Relaxed structures: Si2CGe

One point defect at a time was put into Si2CGe: C vacancy; Ge vacancy. The perfect cell has 36 atoms. Its lattice was held, and the atoms relaxed.

A neutral C vacancy in Si2CGe (P3m1), 36-atom cell, relaxed in PBEsol (GPAW):
{"group": "R3m", "cell": {"a": 10.234, "c": 17.927}, "sites": [["C", "3a", 0, 0, 0.5067], ["C", "3a", 0, 0, 0.838], ["C", "18c", 0.0028, 0.3397, 0.17], ["Ge", "9b", 0.0852, 0.1704, 0.3393], ["Ge", "9b", 0.1035, 0.5517, 0.6711], ["Ge", "9b", 0.1066, 0.5533, 0.3416], ["Si", "3a", 0, 0, 0.1889], ["Si", "3a", 0, 0, 0.6132], ["Si", "3a", 0, 0, 0.9452], ["Si", "9b", 0.0903, 0.5452, 0.8041], ["Si", "9b", 0.11, 0.555, 0.4753], ["Si", "9b", 0.1106, 0.5553, 0.1396], ["Si", "18c", 0.0067, 0.3494, 0.943]]}

A neutral Ge vacancy in Si2CGe (P3m1), 36-atom cell, relaxed in PBEsol (GPAW):
{"group": "R3m", "cell": {"a": 10.234, "c": 17.927}, "sites": [["C", "9b", 0.2187, 0.1093, 0.944], ["C", "9b", 0.2203, 0.4406, 0.9471], ["C", "9b", 0.2213, 0.4425, 0.2797], ["Ge", "3a", 0, 0, 0.4519], ["Ge", "3a", 0, 0, 0.7774], ["Ge", "18c", 0.0204, 0.3461, 0.7822], ["Si", "3a", 0, 0, 0.2351], ["Si", "3a", 0, 0, 0.5857], ["Si", "3a", 0, 0, 0.9095], ["Si", "9b", 0.1622, 0.0811, 0.0501], ["Si", "9b", 0.2179, 0.4358, 0.3867], ["Si", "9b", 0.2213, 0.4426, 0.0531], ["Si", "18c", 0.0016, 0.3367, 0.5833]]}
